Relaxed structures: HfNbSeTe3

In HfNbSeTe3, every Nb atom was replaced by V, Sn, Ta or W. Each began in the structure of HfNbSeTe3, and the atoms and the lattice relaxed within its symmetry.

HfNbSeTe3 (Pm), relaxed in rVV10:
{"group": "Pm", "cell": {"a": 6.602, "b": 3.801, "c": 6.73, "beta": 90.51}, "sites": [["Hf", "1b", 0.4912, 0.5, 0.9844], ["Nb", "1a", 0.0046, 0, 0.9978], ["Se", "1a", 0.3271, 0, 0.7557], ["Te", "1a", 0.6716, 0, 0.2646], ["Te", "1b", 0.1676, 0.5, 0.2723], ["Te", "1b", 0.838, 0.5, 0.7253]]}

HfVSeTe3 (Pm), spin-polarized, relaxed in rVV10:
{"group": "Pm", "cell": {"a": 6.565, "b": 3.803, "c": 6.646, "beta": 90.83}, "sites": [["Hf", "1b", 0.9822, 0.5, 0.4881], ["Se", "1a", 0.7551, 0, 0.3203], ["Te", "1a", 0.2627, 0, 0.6786], ["Te", "1b", 0.2653, 0.5, 0.1605], ["Te", "1b", 0.7371, 0.5, 0.8455], ["V", "1a", 0.9974, 0, 0.007]]}

HfSnSeTe3 (Pm), relaxed in rVV10:
{"group": "Pm", "cell": {"a": 6.601, "b": 3.947, "c": 7.377, "beta": 90.39}, "sites": [["Hf", "1b", 0.9552, 0.5, 0.4903], ["Se", "1a", 0.7497, 0, 0.3451], ["Sn", "1a", 0.0339, 0, 0.9807], ["Te", "1a", 0.2601, 0, 0.6421], ["Te", "1b", 0.2675, 0.5, 0.2062], ["Te", "1b", 0.7336, 0.5, 0.8357]]}

HfTaSeTe3 (Pm), relaxed in rVV10:
{"group": "Pm", "cell": {"a": 6.608, "b": 3.811, "c": 6.734, "beta": 90.61}, "sites": [["Hf", "1b", 0.4914, 0.5, 0.9857], ["Se", "1a", 0.3244, 0, 0.7571], ["Ta", "1a", 0.0058, 0, 0.9969], ["Te", "1a", 0.6733, 0, 0.2627], ["Te", "1b", 0.1667, 0.5, 0.2702], ["Te", "1b", 0.8383, 0.5, 0.7274]]}

HfWSeTe3 (Pm), unstable to distortion according to a learned potential, relaxed in rVV10:
{"group": "Pm", "cell": {"a": 6.481, "b": 3.745, "c": 6.734, "beta": 90.9}, "sites": [["Hf", "1b", 0.4846, 0.5, 0.984], ["Se", "1a", 0.3223, 0, 0.7496], ["Te", "1a", 0.6761, 0, 0.2628], ["Te", "1b", 0.1647, 0.5, 0.2717], ["Te", "1b", 0.8417, 0.5, 0.7326], ["W", "1a", 0.0106, 0, 0.9994]]}

HfVSeTe3 (Pm), held on the lattice of HfNbSeTe3, spin-polarized, relaxed in r2SCAN+rVV10:
{"group": "Pm", "cell": {"a": 6.524, "b": 3.755, "c": 6.711, "beta": 90.44}, "sites": [["Hf", "1b", 0.49, 0.5, 0.9831], ["Se", "1a", 0.3245, 0, 0.7638], ["Te", "1a", 0.6744, 0, 0.2574], ["Te", "1b", 0.1584, 0.5, 0.2582], ["Te", "1b", 0.8468, 0.5, 0.7416], ["V", "1a", 0.0059, 0, 0.9959]]}

HfVSeTe3 (Pm), held on the lattice of HfNbSeTe3, spin-polarized, relaxed in rVV10:
{"group": "Pm", "cell": {"a": 6.602, "b": 3.801, "c": 6.73, "beta": 90.51}, "sites": [["Hf", "1b", 0.4893, 0.5, 0.9821], ["Se", "1a", 0.322, 0, 0.7604], ["Te", "1a", 0.6766, 0, 0.2595], ["Te", "1b", 0.159, 0.5, 0.2603], ["Te", "1b", 0.8474, 0.5, 0.7403], ["V", "1a", 0.0056, 0, 0.9974]]}
